Relaxed structures: Sr3Zr2TiO9

Shear strain was applied to Sr3Zr2TiO9 between [010] and [100]. The strain is the decrease of the right angle between them, in hundredths of a radian. Indices refer to the conventional cell of the ordered crystal (Cmmm). Only the atoms relaxed in the strained cells.

Sr3Zr2TiO9 (Cmmm), +1.5% shear strain between [010] and [100], relaxed in PBEsol:
{"group": "P2/m", "cell": {"a": 5.727, "b": 4.047, "c": 9.062, "beta": 107.56}, "sites": [["O", "1d", 0.5, 0, 0], ["O", "1f", 0, 0.5, 0.5], ["O", "1h", 0.5, 0.5, 0.5], ["O", "2m", 0.1441, 0, 0.3035], ["O", "2n", 0.174, 0.5, 0.8486], ["O", "2n", 0.3624, 0.5, 0.1688], ["Sr", "1a", 0, 0, 0], ["Sr", "2m", 0.3426, 0, 0.6978], ["Ti", "1e", 0.5, 0.5, 0], ["Zr", "2n", 0.1685, 0.5, 0.331]]}

Sr3Zr2TiO9 (Cmmm), +2.25% shear strain between [010] and [100], relaxed in PBEsol:
{"group": "P2/m", "cell": {"a": 5.727, "b": 4.047, "c": 9.042, "beta": 107.17}, "sites": [["O", "1d", 0.5, 0, 0], ["O", "1f", 0, 0.5, 0.5], ["O", "1h", 0.5, 0.5, 0.5], ["O", "2m", 0.1425, 0, 0.3035], ["O", "2n", 0.1718, 0.5, 0.8506], ["O", "2n", 0.367, 0.5, 0.1708], ["Sr", "1a", 0, 0, 0], ["Sr", "2m", 0.3411, 0, 0.6976], ["Ti", "1e", 0.5, 0.5, 0], ["Zr", "2n", 0.1692, 0.5, 0.3309]]}
